Relaxed structures: Ru2PtAg

Biaxial strain was applied to Ru2PtAg in the (0001) plane. Positive strain is tensile. The atoms and the rest of the lattice relaxed, so that the only stress is the imposed one.

Ru2PtAg (P3m1), -3% biaxial strain in the (0001) plane, relaxed in r2SCAN (VASP):
{"group": "P3m1", "cell": {"a": 2.665, "c": 27.945}, "sites": [["Ag", "1a", 0, 0, 0.2937], ["Ag", "1c", "2/3", "1/3", 0.7039], ["Ag", "1c", "2/3", "1/3", 0.883], ["Pt", "1a", 0, 0, 0.6143], ["Pt", "1a", 0, 0, 0.7932], ["Pt", "1c", "2/3", "1/3", 0.2037], ["Ru", "1a", 0, 0, 0.1207], ["Ru", "1a", 0, 0, 0.4567], ["Ru", "1a", 0, 0, 0.9714], ["Ru", "1c", "2/3", "1/3", 0.0461], ["Ru", "1c", "2/3", "1/3", 0.382], ["Ru", "1c", "2/3", "1/3", 0.5315]]}

Ru2PtAg (P3m1), -3% biaxial strain in the (0001) plane, relaxed in PBEsol (VASP):
{"group": "P3m1", "cell": {"a": 2.646, "c": 27.645}, "sites": [["Ag", "1a", 0, 0, 0.2936], ["Ag", "1c", "2/3", "1/3", 0.7042], ["Ag", "1c", "2/3", "1/3", 0.8825], ["Pt", "1a", 0, 0, 0.6149], ["Pt", "1a", 0, 0, 0.7932], ["Pt", "1c", "2/3", "1/3", 0.204], ["Ru", "1a", 0, 0, 0.121], ["Ru", "1a", 0, 0, 0.4567], ["Ru", "1a", 0, 0, 0.9705], ["Ru", "1c", "2/3", "1/3", 0.0457], ["Ru", "1c", "2/3", "1/3", 0.3815], ["Ru", "1c", "2/3", "1/3", 0.5322]]}

Ru2PtAg (P3m1), -1.5% biaxial strain in the (0001) plane, relaxed in r2SCAN (VASP):
{"group": "P3m1", "cell": {"a": 2.706, "c": 27.6}, "sites": [["Ag", "1a", 0, 0, 0.2935], ["Ag", "1c", "2/3", "1/3", 0.7038], ["Ag", "1c", "2/3", "1/3", 0.8826], ["Pt", "1a", 0, 0, 0.6143], ["Pt", "1a", 0, 0, 0.793], ["Pt", "1c", "2/3", "1/3", 0.2037], ["Ru", "1a", 0, 0, 0.121], ["Ru", "1a", 0, 0, 0.4568], ["Ru", "1a", 0, 0, 0.9712], ["Ru", "1c", "2/3", "1/3", 0.0461], ["Ru", "1c", "2/3", "1/3", 0.382], ["Ru", "1c", "2/3", "1/3", 0.5319]]}

Ru2PtAg (P3m1), -1.5% biaxial strain in the (0001) plane, relaxed in PBEsol (VASP):
{"group": "P3m1", "cell": {"a": 2.687, "c": 27.315}, "sites": [["Ag", "1a", 0, 0, 0.2935], ["Ag", "1c", "2/3", "1/3", 0.7042], ["Ag", "1c", "2/3", "1/3", 0.8822], ["Pt", "1a", 0, 0, 0.615], ["Pt", "1a", 0, 0, 0.793], ["Pt", "1c", "2/3", "1/3", 0.204], ["Ru", "1a", 0, 0, 0.1213], ["Ru", "1a", 0, 0, 0.4568], ["Ru", "1a", 0, 0, 0.9704], ["Ru", "1c", "2/3", "1/3", 0.0457], ["Ru", "1c", "2/3", "1/3", 0.3815], ["Ru", "1c", "2/3", "1/3", 0.5325]]}

Ru2PtAg (P3m1), +1.5% biaxial strain in the (0001) plane, relaxed in r2SCAN (VASP):
{"group": "P3m1", "cell": {"a": 2.788, "c": 26.987}, "sites": [["Ag", "1a", 0, 0, 0.2933], ["Ag", "1c", "2/3", "1/3", 0.7041], ["Ag", "1c", "2/3", "1/3", 0.882], ["Pt", "1a", 0, 0, 0.6146], ["Pt", "1a", 0, 0, 0.7929], ["Pt", "1c", "2/3", "1/3", 0.2037], ["Ru", "1a", 0, 0, 0.1212], ["Ru", "1a", 0, 0, 0.4571], ["Ru", "1a", 0, 0, 0.9709], ["Ru", "1c", "2/3", "1/3", 0.0459], ["Ru", "1c", "2/3", "1/3", 0.382], ["Ru", "1c", "2/3", "1/3", 0.5323]]}

Ru2PtAg (P3m1), +1.5% biaxial strain in the (0001) plane, relaxed in PBEsol (VASP):
{"group": "P3m1", "cell": {"a": 2.769, "c": 26.724}, "sites": [["Ag", "1a", 0, 0, 0.2933], ["Ag", "1c", "2/3", "1/3", 0.7045], ["Ag", "1c", "2/3", "1/3", 0.8817], ["Pt", "1a", 0, 0, 0.6153], ["Pt", "1a", 0, 0, 0.793], ["Pt", "1c", "2/3", "1/3", 0.204], ["Ru", "1a", 0, 0, 0.1214], ["Ru", "1a", 0, 0, 0.4571], ["Ru", "1a", 0, 0, 0.97], ["Ru", "1c", "2/3", "1/3", 0.0455], ["Ru", "1c", "2/3", "1/3", 0.3815], ["Ru", "1c", "2/3", "1/3", 0.5329]]}

Ru2PtAg (P3m1), +3% biaxial strain in the (0001) plane, relaxed in r2SCAN (VASP):
{"group": "P3m1", "cell": {"a": 2.829, "c": 26.683}, "sites": [["Ag", "1a", 0, 0, 0.2932], ["Ag", "1c", "2/3", "1/3", 0.7041], ["Ag", "1c", "2/3", "1/3", 0.8818], ["Pt", "1a", 0, 0, 0.6147], ["Pt", "1a", 0, 0, 0.7929], ["Pt", "1c", "2/3", "1/3", 0.2036], ["Ru", "1a", 0, 0, 0.1214], ["Ru", "1a", 0, 0, 0.4572], ["Ru", "1a", 0, 0, 0.9708], ["Ru", "1c", "2/3", "1/3", 0.0459], ["Ru", "1c", "2/3", "1/3", 0.382], ["Ru", "1c", "2/3", "1/3", 0.5326]]}

Ru2PtAg (P3m1), +3% biaxial strain in the (0001) plane, relaxed in PBEsol (VASP):
{"group": "P3m1", "cell": {"a": 2.81, "c": 26.427}, "sites": [["Ag", "1a", 0, 0, 0.2932], ["Ag", "1c", "2/3", "1/3", 0.7045], ["Ag", "1c", "2/3", "1/3", 0.8814], ["Pt", "1a", 0, 0, 0.6154], ["Pt", "1a", 0, 0, 0.7929], ["Pt", "1c", "2/3", "1/3", 0.2039], ["Ru", "1a", 0, 0, 0.1215], ["Ru", "1a", 0, 0, 0.4572], ["Ru", "1a", 0, 0, 0.9699], ["Ru", "1c", "2/3", "1/3", 0.0455], ["Ru", "1c", "2/3", "1/3", 0.3815], ["Ru", "1c", "2/3", "1/3", 0.5332]]}

Ru2PtAg (P3m1), +3% biaxial strain in the (0001) plane, other dimensions held, relaxed in r2SCAN (VASP):
{"group": "P3m1", "cell": {"a": 2.829, "c": 27.286}, "sites": [["Ag", "1a", 0, 0, 0.2933], ["Ag", "1c", "2/3", "1/3", 0.7034], ["Ag", "1c", "2/3", "1/3", 0.8825], ["Pt", "1a", 0, 0, 0.6133], ["Pt", "1a", 0, 0, 0.7928], ["Pt", "1c", "2/3", "1/3", 0.2029], ["Ru", "1a", 0, 0, 0.1211], ["Ru", "1a", 0, 0, 0.4572], ["Ru", "1a", 0, 0, 0.9723], ["Ru", "1c", "2/3", "1/3", 0.0465], ["Ru", "1c", "2/3", "1/3", 0.3829], ["Ru", "1c", "2/3", "1/3", 0.5317]]}

Ru2PtAg (P3m1), +3% biaxial strain in the (0001) plane, other dimensions held, relaxed in PBEsol (VASP):
{"group": "P3m1", "cell": {"a": 2.81, "c": 27.015}, "sites": [["Ag", "1a", 0, 0, 0.2933], ["Ag", "1c", "2/3", "1/3", 0.7039], ["Ag", "1c", "2/3", "1/3", 0.8821], ["Pt", "1a", 0, 0, 0.6141], ["Pt", "1a", 0, 0, 0.7929], ["Pt", "1c", "2/3", "1/3", 0.2033], ["Ru", "1a", 0, 0, 0.1213], ["Ru", "1a", 0, 0, 0.4571], ["Ru", "1a", 0, 0, 0.9713], ["Ru", "1c", "2/3", "1/3", 0.0461], ["Ru", "1c", "2/3", "1/3", 0.3823], ["Ru", "1c", "2/3", "1/3", 0.5323]]}
